SbTaS4 (P-6m2)

SbTaS4 was built from SbNbTe4 (P-6m2; itself made from MoTe2 by substitution) by replacing Te by S, then replacing Nb by Ta.

Structure relaxed by rVV10 in our DFT code. Relaxed separately: rev-vdW-DF2 (VASP).

Computing times, on virtual CPUs of a shared Intel Xeon (Granite Rapids) server
Method | k-points | One run
rVV10 (our DFT code) | 11×11×3 | 37 s on 1 CPU
rev-vdW-DF2 (VASP) | 11×11×3 | not given
r2SCAN+rVV10 (VASP) | 11×11×3 | not given
HSE06 (our DFT code) | 6×6×2 | 89 s on 2 CPUs
One run is the wall time to compute the 6-atom cell from scratch, at fixed geometry with those k-points, plus any analysis of its bands, orbitals and charges, which differs between methods.

The density of states is a broadened average over interpolated bands, and can be 20% or more from the value at the Fermi level itself. The formation energy's elemental references include the S8 molecule. The geometry comes from the rVV10 functional, which tends to make lattice constants too large, by up to about 3%.

Property | Method and value
Formation energy (eV/atom) | rVV10 gives −0.525
Volume per atom (Å³) | rVV10 gives 21.82, rev-vdW-DF2 gives 20.98
Bulk modulus (GPa) | rVV10 gives 45
Density of states at E_F (states/eV per atom) | rVV10 gives 0.64, rev-vdW-DF2 gives 0.58
Shear modulus (GPa) | rVV10 gives 19
Highest phonon at Γ (cm⁻¹) | rVV10 gives 370

It has no band gap in rVV10, and the states at the Fermi level are mainly Ta d and S p. Local-orbital LDA in the program SIESTA disagrees on the formation energy, giving −0.711 eV/atom.

At 0 K, rVV10 finds no imaginary vibration at the zone centre.

The crystal is hexagonal, P-6m2 (No. 187), with a = 3.485 Å, c = 12.446 Å. Its sites are Ta 1e (2/3, 1/3, 0); Sb 1b (0, 0, 1/2); S 2i (2/3, 1/3, 0.3588), 2g (0, 0, 0.1235).